Relaxed structures: Ga2AlBi3

In Ga2AlBi3, every Bi atom was replaced by P, As or Sb. Each began in the structure of Ga2AlBi3, and the atoms and the lattice relaxed within its symmetry.

Ga2AlSb3 (I-4m2), held on the lattice of Ga2AlBi3, relaxed in PBEsol (VASP):
{"group": "I-4m2", "cell": {"a": 4.485, "c": 18.987}, "sites": [["Al", "2d", 0, 0.5, 0.75], ["Ga", "4f", 0, 0.5, 0.0829], ["Sb", "2b", 0, 0, 0.5], ["Sb", "4e", 0, 0, 0.1661]]}
